Monoclinic Ti2Co2SiGe from first principles

Ti2Co2SiGe was built from TiCoSi (Pnma) by making a 4 + 4 superlattice of Si and Ge (001) planes, then rearranging the Ge and Si atoms into a pattern of space group Pm.

r2SCAN: meta-GGA DFT (our DFT code), gave the structure
HSE06: hybrid DFT (our DFT code), at the r2SCAN geometry

Computing times, on virtual CPUs of a shared AMD EPYC server
Method | k-points | One run
r2SCAN (our DFT code) | 9×5×3 | 3 min on 4 CPUs
r2SCAN (VASP) | 9×5×3 | not given
r2SCAN+rVV10 (our DFT code) | 9×5×3 | 4 min on 2 CPUs
HSE06 (our DFT code) | 9×5×3 | 3.8 min on 16 CPUs
HSE12s (our DFT code) | 9×5×3 | 4.7 min on 16 CPUs
One run is the wall time to compute the 24-atom cell from scratch, at fixed geometry with those k-points, plus any analysis of its bands, orbitals and charges, which differs between methods.

The properties listed below are for a state with no moment on Co. HSE06 tends to make a metal's bands too wide and its moments too large, so a GGA is often nearer to measurement. The density of states is a broadened average over interpolated bands, and can be 20% or more from the value at the Fermi level itself. The k-mesh alone can make changes of about 3% in the density of states, so its trend here is hardly resolved.

The crystal is monoclinic (Pm). Its primitive cell in fractional coordinates:
a, b, c = 3.735, 6.152, 13.769 Å; α, β, γ = 90.01°, 90°, 90°
Ge 0.75 0.2377 0.8087
Ge 0.75 0.2354 0.3079
Ge 0.25 0.268 0.5584
Ge 0.75 0.7365 0.9486
Si 0.25 0.7712 0.6976
Si 0.25 0.773 0.1986
Si 0.25 0.2729 0.0588
Si 0.75 0.7328 0.4483
Ti 0.75 0.4934 0.654
Ti 0.75 0.4918 0.1542
Ti 0.25 0.5193 0.852
Ti 0.25 0.5208 0.3525
Ti 0.25 0.0187 0.9044
Ti 0.25 0.0104 0.4035
Ti 0.75 0.9833 0.6018
Ti 0.75 0.9913 0.103
Co 0.75 0.3564 0.9741
Co 0.75 0.369 0.4691
Co 0.25 0.6496 0.5364
Co 0.25 0.6392 0.0414
Co 0.25 0.1354 0.7197
Co 0.25 0.1386 0.2156
Co 0.75 0.8564 0.7832
Co 0.75 0.8545 0.287

Property | Method and value
Formation energy (eV/atom) | r2SCAN gives −0.671
Volume per atom (Å³) | r2SCAN gives 13.18
Density of states within 0.4 eV of E_F (states/eV per atom) | r2SCAN gives 0.71, HSE06 gives 0.50

It has no band gap in r2SCAN, and the states at the Fermi level are mainly Ti d and Co d. It has none in HSE06 or HSE12s either.

At 0 K, the machine-learned potential PET-OMat-S finds no imaginary vibration in a supercell of 48 atoms.